Ta2TiVC4 (Pmmm)

The starting structure is that of TaC (Fm-3m), with 1/4 of the Ta replaced by V and 1/4 of the Ta replaced by Ti in one ordered arrangement.

PBEsol: plane-wave DFT (GPAW), gave the structure
PET-OMat-S: machine-learned potential, relaxed for itself

Computing times, on virtual CPUs of a shared server
Method | k-points | One run
PBEsol (GPAW) | 11×8×6 | 3.4 min on 4 CPUs
LAK (VASP) | 11×8×6 | not given
PET-OMat-S | n/a | under 1 s on 1 CPU
One run is the wall time to compute the 8-atom cell from scratch, at fixed geometry with those k-points, plus any analysis of its bands, orbitals and charges, which differs between methods.

The density of states is a broadened average over interpolated bands, and can be 20% or more from the value at the Fermi level itself. The formation energy's elemental references include diamond-cubic C. The k-mesh alone can make changes of about 3% in the density of states, so its trend here is hardly resolved.

Orthorhombic, Pmmm (No. 47), with a = 3.075 Å, b = 4.344 Å, c = 6.154 Å
C 1e (0, 1/2, 0), 2s (1/2, 0, 0.253), 1g (0, 1/2, 1/2)
Ti 1a (0, 0, 0)
V 1c (0, 0, 1/2)
Ta 2t (1/2, 1/2, 0.253)

Property | Method and value
Formation energy (eV/atom) | PBEsol gives −0.692, PET-OMat-S gives −0.669
Volume per atom (Å³) | PBEsol gives 10.27, PET-OMat-S gives 10.52
Bulk modulus (GPa) | PET-OMat-S gives 284
Density of states at E_F (states/eV per atom) | PBEsol gives 0.37

It has no band gap in PBEsol, and the states at the Fermi level are mainly V d and Ta d.

At 0 K, PET-OMat-S finds it unstable, with imaginary vibration in a supercell of 32 atoms (down to 64i cm⁻¹).